Relaxed structures: Ta2C

Shear strain was applied to Ta2C between [1-100] and [0001]. The strain is the decrease of the right angle between them, in hundredths of a radian. Only the atoms relaxed in the strained cells.

Ta2C (P-3m1), +1.12% shear strain between [1-100] and [0001], relaxed in r2SCAN (VASP):
{"group": "C2/m", "cell": {"a": 5.394, "b": 3.114, "c": 4.945, "beta": 90.64}, "sites": [["C", "2a", 0, 0, 0], ["Ta", "4i", 0.1682, 0.5, 0.2534]]}

Ta2C (P-3m1), +1.12% shear strain between [1-100] and [0001], relaxed in PBEsol (GPAW):
{"group": "C2/m", "cell": {"a": 5.366, "b": 3.098, "c": 4.924, "beta": 90.64}, "sites": [["C", "2a", 0, 0, 0], ["Ta", "4i", 0.1684, 0.5, 0.2532]]}

Ta2C (P-3m1), +1.12% shear strain between [1-100] and [0001], relaxed in LDA (SIESTA):
{"group": "C2/m", "cell": {"a": 5.319, "b": 3.071, "c": 4.883, "beta": 90.64}, "sites": [["C", "2a", 0, 0, 0], ["Ta", "4i", 0.1685, 0.5, 0.254]]}

Ta2C (P-3m1), +2.25% shear strain between [1-100] and [0001], relaxed in r2SCAN (VASP):
{"group": "C2/m", "cell": {"a": 5.394, "b": 3.114, "c": 4.946, "beta": 91.29}, "sites": [["C", "2a", 0, 0, 0], ["Ta", "4i", 0.1701, 0.5, 0.2534]]}

Ta2C (P-3m1), +2.25% shear strain between [1-100] and [0001], relaxed in PBEsol (GPAW):
{"group": "C2/m", "cell": {"a": 5.366, "b": 3.098, "c": 4.924, "beta": 91.29}, "sites": [["C", "2a", 0, 0, 0], ["Ta", "4i", 0.1704, 0.5, 0.2532]]}

Ta2C (P-3m1), +2.25% shear strain between [1-100] and [0001], relaxed in LDA (SIESTA):
{"group": "C2/m", "cell": {"a": 5.319, "b": 3.071, "c": 4.884, "beta": 91.29}, "sites": [["C", "2a", 0, 0, 0], ["Ta", "4i", 0.1706, 0.5, 0.2539]]}

Ta2C (P-3m1), +3.38% shear strain between [1-100] and [0001], relaxed in r2SCAN (VASP):
{"group": "C2/m", "cell": {"a": 5.395, "b": 3.114, "c": 4.946, "beta": 91.94}, "sites": [["C", "2a", 0, 0, 0], ["Ta", "4i", 0.1721, 0.5, 0.2534]]}

Ta2C (P-3m1), +3.38% shear strain between [1-100] and [0001], relaxed in PBEsol (GPAW):
{"group": "C2/m", "cell": {"a": 5.367, "b": 3.098, "c": 4.924, "beta": 91.94}, "sites": [["C", "2a", 0, 0, 0], ["Ta", "4i", 0.1726, 0.5, 0.2531]]}

Ta2C (P-3m1), +3.38% shear strain between [1-100] and [0001], relaxed in LDA (SIESTA):
{"group": "C2/m", "cell": {"a": 5.319, "b": 3.071, "c": 4.884, "beta": 91.94}, "sites": [["C", "2a", 0, 0, 0], ["Ta", "4i", 0.1729, 0.5, 0.2538]]}
